Relaxed structures: TeSO4

One point defect at a time was put into TeSO4: O vacancy (site 1 of 4); O vacancy (site 4 of 4); Li interstitial. The perfect cell has 24 atoms. Its lattice was held, and the atoms relaxed.

TeSO4 (Cc), relaxed in HSE06:
{"group": "Cc", "cell": {"a": 7.831, "b": 12.447, "c": 4.518, "beta": 121.88}, "sites": [["O", "4a", 0.004, 0.2513, 0.3015], ["O", "4a", 0.2086, 0.371, 0.1841], ["O", "4a", 0.3562, 0.1015, 0.3874], ["O", "4a", 0.484, 0.4522, 0.8614], ["S", "4a", 0.0231, 0.3705, 0.2469], ["Te", "4a", 0.0023, 0.1108, 0.0014]]}

TeSO4 (Cc), relaxed in PBEsol:
{"group": "Cc", "cell": {"a": 7.866, "b": 12.334, "c": 4.379, "beta": 122.67}, "sites": [["O", "4a", 0.0068, 0.2551, 0.3237], ["O", "4a", 0.2002, 0.3745, 0.1675], ["O", "4a", 0.346, 0.1033, 0.3537], ["O", "4a", 0.495, 0.4492, 0.8913], ["S", "4a", 0.0219, 0.3748, 0.2443], ["Te", "4a", 0.0083, 0.1127, 0.0022]]}

TeSO4 (Cc), relaxed in r2SCAN:
{"group": "Cc", "cell": {"a": 7.76, "b": 12.314, "c": 4.415, "beta": 120.81}, "sites": [["O", "4a", 0.0008, 0.2535, 0.3117], ["O", "4a", 0.2103, 0.3683, 0.1729], ["O", "4a", 0.3588, 0.0966, 0.3911], ["O", "4a", 0.4813, 0.451, 0.8629], ["S", "4a", 0.0248, 0.3736, 0.2527], ["Te", "4a", 0.0023, 0.1126, 0.9915]]}

A neutral O vacancy (site 4 of 4) in TeSO4 (Cc), 24-atom cell, relaxed in HSE06:
23
Lattice="-1.5621 -6.2236 -3.8233 -1.5621 6.2236 -3.8233 7.8306 0 -0.0664" pbc="T T T"
S 0.402 -1.606 -6.634
O 3.761 0.508 -6.47
O -1.34 1.369 -6.181
Te 3.529 -1.473 -5.812
O 0.736 1.571 -5.069
S -0.861 1.59 -4.761
O 2.874 -3.134 -4.684
O 2.57 -0.595 -4.471
O -1.144 3.026 -4.418
O 5.428 -1.322 -4.348
O 1.433 5.183 -4.077
Te 2.32 1.34 -3.917
Te -1.495 -4.746 -3.784
O 3.56 4.563 -3.189
O -0.36 -1.625 -3.127
S 5.929 -1.629 -2.986
O 5.651 -3.173 -2.775
O 1.63 3.141 -2.76
O 1.395 0.615 -2.477
O 4.322 1.269 -2.475
Te 1.129 -1.285 -1.708
O 6.365 1.668 -1.312
S 4.768 1.601 -1.099

A neutral O vacancy (site 4 of 4) in TeSO4 (Cc), 24-atom cell, relaxed in PBEsol:
23
Lattice="-1.5855 -6.1671 -3.6792 -1.5855 6.1671 -3.6792 7.8663 0 -0.0352" pbc="T T T"
S 0.376 -1.533 -6.414
O -1.297 1.444 -6.09
O 3.809 0.551 -6.022
Te 3.584 -1.469 -5.557
O 0.725 1.549 -4.897
S -0.856 1.541 -4.599
O 2.888 -3.172 -4.412
O 5.402 -1.347 -4.317
O 2.583 -0.652 -4.15
O -1.177 2.96 -4.149
O 1.453 5.032 -4.133
Te -1.465 -4.761 -3.672
Te 2.4 1.337 -3.737
O 3.532 4.615 -3.101
O -0.505 -1.445 -2.978
S 5.822 -1.579 -2.851
O 5.592 -3.104 -2.598
O 4.301 1.274 -2.493
O 1.64 3.159 -2.535
O 1.432 0.667 -2.242
Te 1.126 -1.266 -1.566
O 6.342 1.484 -1.308
S 4.764 1.507 -1.052

A neutral O vacancy (site 4 of 4) in TeSO4 (Cc), 24-atom cell, relaxed in r2SCAN:
23
Lattice="-1.5992 -6.1571 -3.8002 -1.5992 6.1571 -3.8002 7.7599 0 0.0389" pbc="T T T"
S 0.301 -1.541 -6.545
O 3.595 0.522 -6.346
O -1.415 1.273 -6.076
Te 3.451 -1.466 -5.734
O 0.702 1.596 -5.036
S -0.918 1.538 -4.675
O 2.776 -3.13 -4.559
O 2.471 -0.606 -4.368
O -1.245 2.976 -4.334
O 5.341 -1.267 -4.239
O 1.391 5.175 -4.033
Te 2.274 1.349 -3.881
Te -1.506 -4.708 -3.818
O -0.383 -1.602 -3.101
O 3.515 4.485 -3.139
S 5.81 -1.587 -2.859
O 1.52 3.147 -2.665
O 5.515 -3.12 -2.645
O 1.328 0.637 -2.422
O 4.266 1.195 -2.381
Te 1.094 -1.27 -1.676
O 6.344 1.646 -1.275
S 4.724 1.541 -1.008

A neutral Li interstitial in TeSO4 (Cc), 24-atom cell, spin-polarized, relaxed in HSE06:
25
Lattice="-1.5621 -6.2236 -3.8233 -1.5621 6.2236 -3.8233 7.8306 0 -0.0664" pbc="T T T"
O 3.649 0.569 -6.284
O -1.329 0.805 -6.126
Te 3.68 -1.532 -5.731
O 0.687 1.629 -5.109
S -0.898 1.346 -4.786
O -1.387 2.745 -4.665
O 2.925 -3.182 -4.6
O 1.827 5.043 -4.49
Li 4.647 2.946 -4.319
O 5.239 -1.238 -4.041
O 2.04 -0.581 -4.039
Te 2.177 1.36 -3.91
Te -1.506 -4.974 -3.735
O 3.788 4.349 -3.258
O -0.386 -1.433 -3.141
S 2.153 4.657 -3.108
O 1.625 3.249 -2.868
S 5.857 -1.446 -2.709
O 4.423 1.52 -2.659
O 5.656 -2.881 -2.325
Te 1.249 -1.141 -2.163
O 1.362 0.835 -2.236
O 6.378 1.62 -1.302
S 4.797 1.591 -1.207
O 0.251 -0.564 -0.527

A neutral Li interstitial in TeSO4 (Cc), 24-atom cell, spin-polarized, relaxed in PBEsol:
25
Lattice="-1.5855 -6.1671 -3.6792 -1.5855 6.1671 -3.6792 7.8663 0 -0.0352" pbc="T T T"
O -1.33 0.778 -5.955
O 3.655 0.597 -5.911
Te 3.676 -1.501 -5.494
O 0.698 1.625 -4.976
S -0.876 1.343 -4.607
O -1.39 2.762 -4.507
O 1.743 5.002 -4.377
O 2.878 -3.202 -4.293
Li 4.656 2.891 -4.114
O 5.281 -1.137 -3.956
O 2.112 -0.601 -3.89
Te 2.219 1.368 -3.735
Te -1.502 -4.884 -3.607
O 3.738 4.344 -3.173
O -0.386 -1.451 -3.096
S 2.114 4.658 -2.957
O 1.566 3.256 -2.654
S 5.906 -1.411 -2.61
O 4.387 1.49 -2.568
O 5.636 -2.868 -2.259
O 1.349 0.793 -2.069
Te 1.265 -1.234 -2.014
O 6.398 1.621 -1.292
S 4.809 1.538 -1.095
O 0.193 -0.623 -0.414

A neutral Li interstitial in TeSO4 (Cc), 24-atom cell, spin-polarized, relaxed in r2SCAN:
25
Lattice="-1.5992 -6.1571 -3.8002 -1.5992 6.1571 -3.8002 7.7599 0 0.0389" pbc="T T T"
O 3.5 0.577 -6.179
O -1.407 0.723 -6.024
Te 3.605 -1.523 -5.661
O 0.662 1.659 -5.135
S -0.922 1.332 -4.734
O -1.428 2.739 -4.652
O 2.814 -3.157 -4.456
O 1.747 5.028 -4.396
Li 4.539 2.864 -4.168
O 1.947 -0.577 -4.077
Te 2.13 1.359 -3.905
Te -1.515 -4.887 -3.754
O 5.077 -1.134 -3.811
O 3.732 4.304 -3.163
O -0.421 -1.475 -3.133
S 2.056 4.642 -3.003
O 1.522 3.234 -2.769
O 4.384 1.488 -2.558
S 5.742 -1.43 -2.522
O 5.511 -2.884 -2.186
Te 1.225 -1.187 -2.161
O 1.321 0.807 -2.222
O 6.363 1.654 -1.239
S 4.757 1.56 -1.104
O 0.244 -0.587 -0.512
